Relaxed structures: C6H12O2

In C6H12O2, every O atom was replaced by S, Se or Te. Each began in the structure of C6H12O2, and the atoms and the lattice relaxed within its symmetry.

C6H12O2 (P-1), relaxed in rVV10 (our DFT code):
{"group": "P-1", "cell": {"a": 4.566, "b": 7.468, "c": 9.886, "alpha": 99.75, "beta": 96.07, "gamma": 97.64}, "sites": [["C", "2i", 0.0517, 0.3185, 0.1405], ["C", "2i", 0.0712, 0.5506, 0.7502], ["C", "2i", 0.166, 0.5634, 0.3618], ["C", "2i", 0.1927, 0.7842, 0.975], ["C", "2i", 0.2709, 0.0549, 0.6938], ["C", "2i", 0.4294, 0.1892, 0.6182], ["H", "2i", 0.0579, 0.9881, 0.6333], ["H", "2i", 0.0693, 0.6399, 0.4464], ["H", "2i", 0.1059, 0.8815, 0.0512], ["H", "2i", 0.1611, 0.2201, 0.1918], ["H", "2i", 0.1969, 0.4585, 0.8009], ["H", "2i", 0.2268, 0.3969, 0.0958], ["H", "2i", 0.2319, 0.6305, 0.6989], ["H", "2i", 0.2372, 0.1238, 0.7968], ["H", "2i", 0.2936, 0.6883, 0.0316], ["H", "2i", 0.3153, 0.4775, 0.4051], ["H", "2i", 0.3713, 0.8625, 0.9328], ["H", "2i", 0.4125, 0.9495, 0.7071], ["O", "2i", 0.3419, 0.698, 0.298], ["O", "2i", 0.3651, 0.1981, 0.496]]}

C6H12O2 (P-1), relaxed in r2SCAN+D3(BJ)-ATM (our DFT code):
{"group": "P-1", "cell": {"a": 4.62, "b": 7.52, "c": 9.922, "alpha": 100.03, "beta": 96.37, "gamma": 98.3}, "sites": [["C", "2i", 0.0465, 0.3211, 0.1458], ["C", "2i", 0.0741, 0.548, 0.7475], ["C", "2i", 0.1613, 0.5673, 0.3637], ["C", "2i", 0.1943, 0.782, 0.97], ["C", "2i", 0.2772, 0.0609, 0.6925], ["C", "2i", 0.4362, 0.1921, 0.6175], ["H", "2i", 0.0661, 0.9944, 0.6324], ["H", "2i", 0.0677, 0.6454, 0.4464], ["H", "2i", 0.1104, 0.8788, 0.045], ["H", "2i", 0.151, 0.225, 0.198], ["H", "2i", 0.1953, 0.4582, 0.7991], ["H", "2i", 0.221, 0.3977, 0.1023], ["H", "2i", 0.2339, 0.6256, 0.6967], ["H", "2i", 0.2474, 0.1302, 0.7947], ["H", "2i", 0.2912, 0.6878, 0.0265], ["H", "2i", 0.3056, 0.4835, 0.4083], ["H", "2i", 0.3716, 0.8588, 0.9288], ["H", "2i", 0.4141, 0.9568, 0.7058], ["O", "2i", 0.3367, 0.6965, 0.2998], ["O", "2i", 0.3737, 0.1988, 0.4965]]}

C6H12S2 (P-1), relaxed in HSE06+D3 (VASP):
{"group": "P-1", "cell": {"a": 4.569, "b": 9.529, "c": 10.307, "alpha": 111.52, "beta": 100.25, "gamma": 91.4}, "sites": [["C", "2i", 0.0545, 0.1074, 0.2843], ["C", "2i", 0.0692, 0.7711, 0.6017], ["C", "2i", 0.1637, 0.3337, 0.5234], ["C", "2i", 0.1864, 0.9745, 0.847], ["C", "2i", 0.275, 0.6838, 0.1223], ["C", "2i", 0.4253, 0.6259, 0.2313], ["H", "2i", 0.0448, 0.6336, 0.0801], ["H", "2i", 0.063, 0.4273, 0.5931], ["H", "2i", 0.1031, 0.0651, 0.9281], ["H", "2i", 0.1548, 0.0262, 0.3273], ["H", "2i", 0.1919, 0.699, 0.6496], ["H", "2i", 0.2328, 0.8237, 0.5633], ["H", "2i", 0.2352, 0.1595, 0.2551], ["H", "2i", 0.2773, 0.8957, 0.8949], ["H", "2i", 0.2785, 0.8069, 0.1647], ["H", "2i", 0.338, 0.3817, 0.4873], ["H", "2i", 0.3715, 0.0251, 0.8199], ["H", "2i", 0.3917, 0.651, 0.033], ["S", "2i", 0.338, 0.2364, 0.6314], ["S", "2i", 0.3687, 0.4495, 0.2144]]}

C6H12S2 (P-1), relaxed in rVV10 (our DFT code):
{"group": "P-1", "cell": {"a": 4.499, "b": 9.3, "c": 10.111, "alpha": 109.18, "beta": 99.61, "gamma": 91.01}, "sites": [["C", "2i", 0.0456, 0.1108, 0.2852], ["C", "2i", 0.0806, 0.7689, 0.5978], ["C", "2i", 0.1572, 0.3326, 0.5256], ["C", "2i", 0.1989, 0.962, 0.8469], ["C", "2i", 0.2768, 0.6922, 0.1107], ["C", "2i", 0.4223, 0.6336, 0.2262], ["H", "2i", 0.0494, 0.6367, 0.0626], ["H", "2i", 0.0571, 0.4284, 0.5959], ["H", "2i", 0.1168, 0.054, 0.9292], ["H", "2i", 0.1422, 0.0222, 0.3264], ["H", "2i", 0.2073, 0.6918, 0.6451], ["H", "2i", 0.2331, 0.1647, 0.2563], ["H", "2i", 0.2458, 0.8244, 0.5571], ["H", "2i", 0.2648, 0.8164, 0.1499], ["H", "2i", 0.2815, 0.8759, 0.8943], ["H", "2i", 0.3378, 0.3794, 0.4868], ["H", "2i", 0.3935, 0.0108, 0.819], ["H", "2i", 0.4125, 0.6646, 0.0254], ["S", "2i", 0.3322, 0.2281, 0.639], ["S", "2i", 0.3583, 0.4546, 0.219]]}

C6H12S2 (P-1), relaxed in r2SCAN+D3(BJ)-ATM (our DFT code):
{"group": "P-1", "cell": {"a": 4.494, "b": 9.495, "c": 10.317, "alpha": 111.68, "beta": 99.69, "gamma": 91.5}, "sites": [["C", "2i", 0.0566, 0.1072, 0.2835], ["C", "2i", 0.0724, 0.7698, 0.6032], ["C", "2i", 0.1628, 0.3348, 0.5221], ["C", "2i", 0.1863, 0.9753, 0.8479], ["C", "2i", 0.2715, 0.6826, 0.1227], ["C", "2i", 0.421, 0.6256, 0.2324], ["H", "2i", 0.0386, 0.6318, 0.0807], ["H", "2i", 0.0624, 0.4302, 0.5918], ["H", "2i", 0.1008, 0.0667, 0.9289], ["H", "2i", 0.1556, 0.0261, 0.3272], ["H", "2i", 0.1925, 0.6971, 0.6516], ["H", "2i", 0.2419, 0.1593, 0.2548], ["H", "2i", 0.2421, 0.822, 0.5657], ["H", "2i", 0.2747, 0.8062, 0.1644], ["H", "2i", 0.2764, 0.8959, 0.8955], ["H", "2i", 0.3452, 0.3806, 0.4867], ["H", "2i", 0.3755, 0.0251, 0.8202], ["H", "2i", 0.3921, 0.6489, 0.0336], ["S", "2i", 0.332, 0.2359, 0.6316], ["S", "2i", 0.3565, 0.4485, 0.2181]]}

C6H12Se2 (P-1), relaxed in HSE06+D3 (VASP):
{"group": "P-1", "cell": {"a": 4.554, "b": 9.721, "c": 10.91, "alpha": 114.44, "beta": 99.5, "gamma": 91.53}, "sites": [["C", "2i", 0.0541, 0.1038, 0.2783], ["C", "2i", 0.0728, 0.7731, 0.6101], ["C", "2i", 0.1557, 0.3289, 0.5155], ["C", "2i", 0.1807, 0.9796, 0.8513], ["C", "2i", 0.2849, 0.6806, 0.1277], ["C", "2i", 0.4253, 0.6274, 0.2316], ["H", "2i", 0.0554, 0.6287, 0.0828], ["H", "2i", 0.0562, 0.4221, 0.5872], ["H", "2i", 0.0927, 0.0709, 0.9302], ["H", "2i", 0.1479, 0.0231, 0.3165], ["H", "2i", 0.1837, 0.6992, 0.6525], ["H", "2i", 0.2412, 0.1552, 0.2547], ["H", "2i", 0.2478, 0.8247, 0.5798], ["H", "2i", 0.2654, 0.9017, 0.8945], ["H", "2i", 0.2856, 0.8039, 0.1706], ["H", "2i", 0.3416, 0.3766, 0.4887], ["H", "2i", 0.3714, 0.0303, 0.83], ["H", "2i", 0.4098, 0.6471, 0.0437], ["Se", "2i", 0.3259, 0.2191, 0.6196], ["Se", "2i", 0.3611, 0.4356, 0.2079]]}

C6H12Se2 (P-1), relaxed in rVV10 (our DFT code):
{"group": "P-1", "cell": {"a": 4.444, "b": 9.488, "c": 10.836, "alpha": 113.74, "beta": 98.77, "gamma": 91.19}, "sites": [["C", "2i", 0.0499, 0.1026, 0.2763], ["C", "2i", 0.0832, 0.7729, 0.6096], ["C", "2i", 0.1502, 0.328, 0.5159], ["C", "2i", 0.1873, 0.9759, 0.8549], ["C", "2i", 0.2891, 0.6825, 0.1196], ["C", "2i", 0.422, 0.6307, 0.2284], ["H", "2i", 0.0489, 0.4239, 0.589], ["H", "2i", 0.0575, 0.6275, 0.0704], ["H", "2i", 0.0965, 0.0694, 0.9351], ["H", "2i", 0.1399, 0.0156, 0.3124], ["H", "2i", 0.1968, 0.6946, 0.6507], ["H", "2i", 0.2468, 0.1556, 0.2545], ["H", "2i", 0.2638, 0.8268, 0.5791], ["H", "2i", 0.2655, 0.8917, 0.8962], ["H", "2i", 0.2824, 0.8085, 0.1594], ["H", "2i", 0.3457, 0.3747, 0.4887], ["H", "2i", 0.3892, 0.0262, 0.8348], ["H", "2i", 0.4306, 0.6491, 0.0383], ["Se", "2i", 0.3196, 0.2107, 0.6229], ["Se", "2i", 0.3484, 0.4345, 0.2116]]}

C6H12Se2 (P-1), relaxed in r2SCAN+D3(BJ)-ATM (our DFT code):
{"group": "P-1", "cell": {"a": 4.451, "b": 9.651, "c": 10.884, "alpha": 114.23, "beta": 98.92, "gamma": 91.72}, "sites": [["C", "2i", 0.0589, 0.1033, 0.2781], ["C", "2i", 0.0745, 0.7728, 0.6109], ["C", "2i", 0.1568, 0.3291, 0.5148], ["C", "2i", 0.1787, 0.9804, 0.8516], ["C", "2i", 0.2794, 0.6793, 0.1266], ["C", "2i", 0.4198, 0.6273, 0.2319], ["H", "2i", 0.0458, 0.6265, 0.082], ["H", "2i", 0.0561, 0.4238, 0.5861], ["H", "2i", 0.0868, 0.071, 0.9309], ["H", "2i", 0.1521, 0.0223, 0.3172], ["H", "2i", 0.1843, 0.6982, 0.6539], ["H", "2i", 0.2517, 0.1551, 0.2549], ["H", "2i", 0.256, 0.8246, 0.5811], ["H", "2i", 0.2653, 0.9012, 0.8938], ["H", "2i", 0.2795, 0.803, 0.1677], ["H", "2i", 0.3517, 0.3749, 0.4883], ["H", "2i", 0.3735, 0.0322, 0.8301], ["H", "2i", 0.4088, 0.6445, 0.0426], ["Se", "2i", 0.3214, 0.2179, 0.6211], ["Se", "2i", 0.3489, 0.4351, 0.212]]}
